TaV2C2 (R-3m)

TaV2C2 was modelled from TiV2C2 (R-3m) by replacing Ti by Ta.

Method
r2SCAN: meta-GGA DFT (our DFT code), gave the structure
HSE06: hybrid DFT (our DFT code), relaxed for itself

Computing times, on virtual CPUs of a shared AMD EPYC server
Method | k-points | One run
r2SCAN (our DFT code) | 15×15×15 | 64 s on 1 CPU
TPSS (VASP) | 15×15×15 | not given
TM (VASP) | 15×15×15 | not given
HSE06 (our DFT code) | 12×12×12 | 43 s on 8 CPUs
PBEsol+DMFT (w2dynamics) | 16×16×16 | not given
One run is the wall time to compute the 5-atom cell from scratch, at fixed geometry with those k-points, plus any analysis of its bands, orbitals and charges, which differs between methods. DMFT's k-points and times are for primitive cells, which can have fewer atoms, and one run covers its bands and all the iterations of its loop.

The formation energy's elemental references include diamond-cubic C. The plasma energy is the unscreened one, from the bands' slopes on the Fermi surface, which was sampled on a fine grid of its own, and not on the k-mesh. It is not the plasmon's energy, which is shifted by transitions between bands. Among metals that have been measured, Drude fits to optical data mostly come within 10% of such values for simple and noble metals. They are up to about 40% lower for transition metals and their compounds, and lower still for strongly correlated ones. The mean over directions is a root mean square. Spin-orbit coupling can matter with Ta: in tests on metals with 5d elements, it lowered the plasma energy by 5% typically and 17% at most. The resistivity is only the part that phonons cause in a perfect, ordered crystal, by the Boltzmann equation with harmonic phonons and no thermal expansion. In tests, half of 74 compounds measured 1.1 to 2 times r2SCAN's value, or 1.2 to 2.1 times PBEsol's, in part from their defects. A quarter measured more, carbides often several times as much, and a few about a third less than was computed. Spin-orbit coupling is left out, and can matter with Ta: in tests with Ta, W, Re, Ir and Pt, leaving it out put the resistivity 4 to 36% low. The mean over directions is the inverse of the mean conductivity, and is near a polycrystal's value. HSE06 tends to make a metal's bands too wide and its moments too large, so a GGA is often nearer to measurement.

Structure
data_TaV2C2
_symmetry_space_group_name_H-M 'R-3m'
_symmetry_Int_Tables_number 166
_cell_length_a 3.02
_cell_length_b 3.02
_cell_length_c 21.025
_cell_angle_alpha 90
_cell_angle_beta 90
_cell_angle_gamma 120
loop_
_atom_site_label
_atom_site_fract_x
_atom_site_fract_y
_atom_site_fract_z
C1 0 0 0.3984
Ta1 0 0 0
V1 0 0 0.2195

Stability
At 0 K, r2SCAN finds no imaginary vibration in a supercell of 625 atoms.

Properties
Method | Formation energy (eV/atom) | Volume per atom (Å³) | Resistivity from phonons at 300 K (mean over directions), in μΩ cm | Drude plasma energy (mean over directions), in eV
r2SCAN | −0.638 | 11.07 | 17.3 | 4.79
HSE06 | −0.659 | 10.87 | n/a | n/a

It has no band gap in r2SCAN, and the states at the Fermi level are mainly V d. It has none in HSE06 either. Dynamical mean-field theory (PBEsol+DMFT in w2dynamics; U = 4.9 eV and J = 0.64 eV on V d) describes the paramagnet at 600 K. Such results depend on U and J. The paramagnet is a Fermi liquid. It has a mass enhancement of 1.2 and no large unscreened d moment.